Relaxed structures: LaCu2BiO2Te2

The La and Bi atoms of LaCu2BiO2Te2 were arranged in different patterns on the sites that they share. All patterns used one cell of 24 atoms with 6 of these sites, and the atoms and the lattice relaxed.

LaCu2BiO2Te2 (Cmm2), P4mm order, relaxed in r2SCAN (VASP):
{"group": "Cmm2", "cell": {"a": 5.818, "b": 5.819, "c": 9.481}, "sites": [["Bi", "2b", 0, 0.5, 0.251], ["Cu", "4c", 0.25, 0.25, 0.6295], ["La", "2a", 0, 0, 0.9995], ["O", "4c", 0.25, 0.25, 0.1293], ["Te", "2a", 0, 0, 0.4541], ["Te", "2b", 0, 0.5, 0.8048]]}

LaCu2BiO2Te2 (started in Cmm2), P4mm order, relaxed in PBEsol (VASP) (doubtful: it relaxed to a cell whose proportions differ from the given one's by over 8%):
{"group": "P4mm", "cell": {"a": 4.08, "c": 9.309}, "sites": [["Bi", "1b", 0.5, 0.5, 0.2537], ["Cu", "2c", 0, 0.5, 0.6306], ["La", "1a", 0, 0, 0.9974], ["O", "2c", 0, 0.5, 0.1282], ["Te", "1a", 0, 0, 0.4521], ["Te", "1b", 0.5, 0.5, 0.8062]]}

LaCu2BiO2Te2 (Cm), relaxed in PBEsol (VASP) (doubtful: it relaxed to a cell whose proportions differ from the given one's by over 8%):
{"group": "Cm", "cell": {"a": 17.26, "b": 5.759, "c": 9.341, "beta": 90.17}, "sites": [["Bi", "2a", 0.1663, 0.5, 0.0069], ["Bi", "2a", 0.1667, 0, 0.2548], ["Bi", "2a", 0.3343, 0.5, 0.251], ["Cu", "4b", 0.0825, 0.2553, 0.6267], ["Cu", "4b", 0.251, 0.2408, 0.631], ["Cu", "4b", 0.4167, 0.2419, 0.629], ["La", "2a", 0.0005, 0, 0.9963], ["La", "2a", 0.3329, 0, 0.9934], ["La", "2a", 0.4994, 0, 0.2627], ["O", "4b", 0.0853, 0.2508, 0.1306], ["O", "4b", 0.2486, 0.2531, 0.1276], ["O", "4b", 0.4159, 0.2507, 0.1261], ["Te", "2a", 0.0009, 0.5, 0.8085], ["Te", "2a", 0.165, 0, 0.8046], ["Te", "2a", 0.1693, 0.5, 0.4542], ["Te", "2a", 0.3322, 0, 0.4474], ["Te", "2a", 0.3335, 0.5, 0.8025], ["Te", "2a", 0.4993, 0.5, 0.4523]]}
